Relaxed structures: SnGe

One point defect at a time was put into SnGe: Sn vacancy (next to 4 Ge); Sn vacancy (next to 4 Sn). The perfect cell has 32 atoms. Its lattice was held, and the atoms relaxed.

SnGe (P3m1), relaxed in PBEsol (GPAW):
{"group": "P3m1", "cell": {"a": 4.309, "c": 14.217}, "sites": [["Ge", "1a", 0, 0, 0.4169], ["Ge", "1a", 0, 0, 0.8903], ["Ge", "1c", "2/3", "1/3", 0.6644], ["Ge", "1c", "2/3", "1/3", 0.8399], ["Sn", "1a", 0, 0, 0.0753], ["Sn", "1a", 0, 0, 0.6022], ["Sn", "1b", "1/3", "2/3", 0.1563], ["Sn", "1b", "1/3", "2/3", 0.3546]]}

A neutral Sn vacancy (next to 4 Ge) in SnGe (P3m1), 32-atom cell, relaxed in PBEsol (GPAW):
{"group": "P3m1", "cell": {"a": 8.618, "c": 14.217}, "sites": [["Ge", "1b", "1/3", "2/3", 0.5746], ["Ge", "1b", "1/3", "2/3", 0.8824], ["Ge", "1c", "2/3", "1/3", 0.6548], ["Ge", "1c", "2/3", "1/3", 0.8311], ["Ge", "3d", 0.1683, 0.3366, 0.8289], ["Ge", "3d", 0.1772, 0.3544, 0.6504], ["Ge", "3d", 0.333, 0.1665, 0.8823], ["Ge", "3d", 0.3469, 0.1735, 0.4053], ["Sn", "1a", 0, 0, 0.159], ["Sn", "1a", 0, 0, 0.3607], ["Sn", "1b", "1/3", "2/3", 0.0676], ["Sn", "3d", 0.0035, 0.5017, 0.1614], ["Sn", "3d", 0.0594, 0.5297, 0.3649], ["Sn", "3d", 0.3297, 0.1648, 0.5923], ["Sn", "3d", 0.3349, 0.1675, 0.0701]]}

A neutral Sn vacancy (next to 4 Sn) in SnGe (P3m1), 32-atom cell, relaxed in PBEsol (GPAW):
{"group": "P3m1", "cell": {"a": 8.618, "c": 14.217}, "sites": [["Ge", "1b", "1/3", "2/3", 0.4109], ["Ge", "1b", "1/3", "2/3", 0.8932], ["Ge", "1c", "2/3", "1/3", 0.6689], ["Ge", "1c", "2/3", "1/3", 0.8501], ["Ge", "3d", 0.1653, 0.3307, 0.842], ["Ge", "3d", 0.1662, 0.3325, 0.6652], ["Ge", "3d", 0.3189, 0.1594, 0.4117], ["Ge", "3d", 0.3294, 0.1647, 0.9001], ["Sn", "1a", 0, 0, 0.3201], ["Sn", "1b", "1/3", "2/3", 0.08], ["Sn", "1b", "1/3", "2/3", 0.5982], ["Sn", "3d", 0.2511, 0.1256, 0.0879], ["Sn", "3d", 0.3338, 0.1669, 0.5993], ["Sn", "3d", 0.5029, 0.0059, 0.3512], ["Sn", "3d", 0.5108, 0.0215, 0.1501]]}
